Monoclinic Pb3SnTe3S from first principles

Pb3SnTe3S was modelled from Pb3SnS4 (R-3m; itself made from PbS by substitution) by replacing 75% of the S by Te in an ordered pattern.

Structure relaxed by r2SCAN in the program VASP. Also run on that structure: the hybrid HSE06 (VASP). Relaxed separately: PBEsol (GPAW).

Computing times, on virtual CPUs of a shared Intel Xeon server
Method | k-points | One run
r2SCAN (VASP) | 6×4×6 | not given
PBEsol (GPAW) | 6×4×6 | 11 min on 8 CPUs
HSE06 (VASP) | 3×2×3 | not given
One run is the wall time to compute the 16-atom cell from scratch, at fixed geometry with those k-points, plus any analysis of its bands, orbitals and charges, which differs between methods.

Spin-orbit coupling is left out of the properties listed below, though the crystal holds Pb and Te. The formation energy's elemental references include the S8 molecule.

Property | r2SCAN | HSE06 | PBEsol
Band gap (eV) | 0.78 | 0.93 | 0.35
Formation energy (eV/atom) | −0.465 | n/a | −0.367
Volume per atom (Å³) | 32.70 | n/a | 30.64
Harmonic-mean electron mass (m_e) | 0.176 | n/a | n/a

In r2SCAN the gap is direct in this ordered cell; the conduction edge is mainly Pb p, Sn p and Te s.

At 0 K, the machine-learned potential PET-MAD-S 1.6 finds no imaginary vibration in a supercell of 64 atoms. Its r2SCAN energy of mixing from Pb3SnS4 and Pb3SnTe4 in the R-3m structure is +22 meV/atom.

The crystal is monoclinic (Cm). Its primitive cell in POSCAR format:
Pb3SnTe3S
1.0
-4.4961 0 0
0 -7.9143 0.0271
2.2481 1.2679 14.7003
S Te Sn Pb
2 6 2 6
Direct
0.4389 0.789 0.8778
0.6862 0.5381 0.3725
0.9387 0.302 0.8774
0.3169 0.4303 0.6338
0.8082 0.9209 0.6164
0.1869 0.0537 0.3737
0.059 0.6761 0.118
0.5601 0.1738 0.1201
0.0016 0.0098 0.0031
0.4928 0.5386 0.9857
0.3764 0.1238 0.7529
0.8832 0.651 0.7665
0.2468 0.741 0.4935
0.7485 0.2744 0.4971
0.1325 0.3999 0.265
0.6232 0.8779 0.2465